Relaxed structures: Al2Cu

In Al2Cu, one Cu atom in 8 was replaced by Fe, Zn or Ag. All runs used one cell of 24 atoms, in which the atoms and the lattice relaxed.

Fe substituting for Cu in Al2Cu (Fm-3m), 1 in 8, spin-polarized, relaxed in PBEsol (Quantum ESPRESSO):
{"group": "Fm-3m", "cell": {"a": 11.433}, "sites": [["Al", "32f", 0.1221, 0.1221, 0.3779], ["Al", "32f", 0.1256, 0.1256, 0.1256], ["Cu", "4a", 0, 0, 0], ["Cu", "24d", 0, 0.25, 0.25], ["Fe", "4b", 0, 0, 0.5]]}

Zn substituting for Cu in Al2Cu (Fm-3m), 1 in 8, relaxed in PBEsol (Quantum ESPRESSO):
{"group": "Fm-3m", "cell": {"a": 11.485}, "sites": [["Al", "32f", 0.1244, 0.1244, 0.3756], ["Al", "32f", 0.1281, 0.1281, 0.1281], ["Cu", "4b", 0, 0, 0.5], ["Cu", "24d", 0, 0.25, 0.25], ["Zn", "4a", 0, 0, 0]]}

Ag substituting for Cu in Al2Cu (Fm-3m), 1 in 8, relaxed in PBEsol (Quantum ESPRESSO):
{"group": "Fm-3m", "cell": {"a": 11.524}, "sites": [["Ag", "4b", 0, 0, 0.5], ["Al", "32f", 0.1244, 0.1244, 0.1244], ["Al", "32f", 0.1294, 0.1294, 0.3706], ["Cu", "4a", 0, 0, 0], ["Cu", "24d", 0, 0.25, 0.25]]}
